CaHfNbIr2 (I-4m2)

This crystal was modelled from CaTiNbIr2 (I-4m2) by replacing Ti by Hf.

r2SCAN: meta-GGA DFT (our DFT code), gave the structure
PBEsol: plane-wave DFT (our DFT code), relaxed for itself

Computing times, on virtual CPUs of a shared AMD EPYC server
Method | k-points | One run
r2SCAN (our DFT code) | 9×9×9 | 75 s on 1 CPU
PBEsol (our DFT code) | 9×9×9 | 41 s on 1 CPU
revTPSS (VASP) | 9×9×9 | not given
r2SCAN-L (VASP) | 9×9×9 | not given
HSE06 (our DFT code) | 7×7×7 | 68 s on 4 CPUs
PBEsol+DMFT (w2dynamics) | 10×10×10 | not given
One run is the wall time to compute the 5-atom cell from scratch, at fixed geometry with those k-points, plus any analysis of its bands, orbitals and charges, which differs between methods. DMFT's k-points and times are for primitive cells, which can have fewer atoms, and one run covers its bands and all the iterations of its loop.

The plasma energy is the unscreened one, from the bands' slopes on the Fermi surface, which was sampled on a fine grid of its own, and not on the k-mesh. It is not the plasmon's energy, which is shifted by transitions between bands. Among metals that have been measured, Drude fits to optical data mostly come within 10% of such values for simple and noble metals. They are up to about 40% lower for transition metals and their compounds, and lower still for strongly correlated ones. The mean over directions is a root mean square. Spin-orbit coupling can matter with Hf and Ir: in tests on metals with 5d elements, it lowered the plasma energy by 5% typically and 17% at most. The resistivity is only the part that phonons cause in a perfect, ordered crystal, by the Boltzmann equation with harmonic phonons and no thermal expansion. In tests, half of 74 compounds measured 1.1 to 2 times r2SCAN's value, or 1.2 to 2.1 times PBEsol's, in part from their defects. A quarter measured more, carbides often several times as much, and a few about a third less than was computed. Spin-orbit coupling is left out, and can matter with Hf or Ir: in tests with Ta, W, Re, Ir and Pt, leaving it out put the resistivity 4 to 36% low. The mean over directions is the inverse of the mean conductivity, and is near a polycrystal's value.

The crystal is tetragonal (I-4m2). Its primitive cell in extended XYZ format, in Å:
5
Lattice="-4.4632 0 0 0 4.4632 0 2.2316 -2.2316 -5.3281" pbc="T T T"
Ca 0 0 0
Hf 0 2.232 -2.664
Nb -2.232 0 -2.664
Ir -2.232 2.232 -1.283
Ir 0 0 -4.045

Method | Formation energy (eV/atom) | Volume per atom (Å³) | Resistivity from phonons at 300 K (mean over directions), in μΩ cm | Drude plasma energy (mean over directions), in eV
r2SCAN | −0.694 | 21.23 | 24.9 | 3.41
PBEsol | −0.552 | 20.84 | 26.7 | 3.28

It has no band gap in r2SCAN. It has none in HSE06 either. Dynamical mean-field theory (PBEsol+DMFT in w2dynamics; U = 3 eV and J = 0.48 eV on Nb d) describes the paramagnet at 600 K. Such results depend on U and J. The paramagnet is a Fermi liquid. It has a mass enhancement of 1.1 and no large unscreened d moment.

At 0 K, r2SCAN finds no imaginary vibration in a supercell of 135 atoms.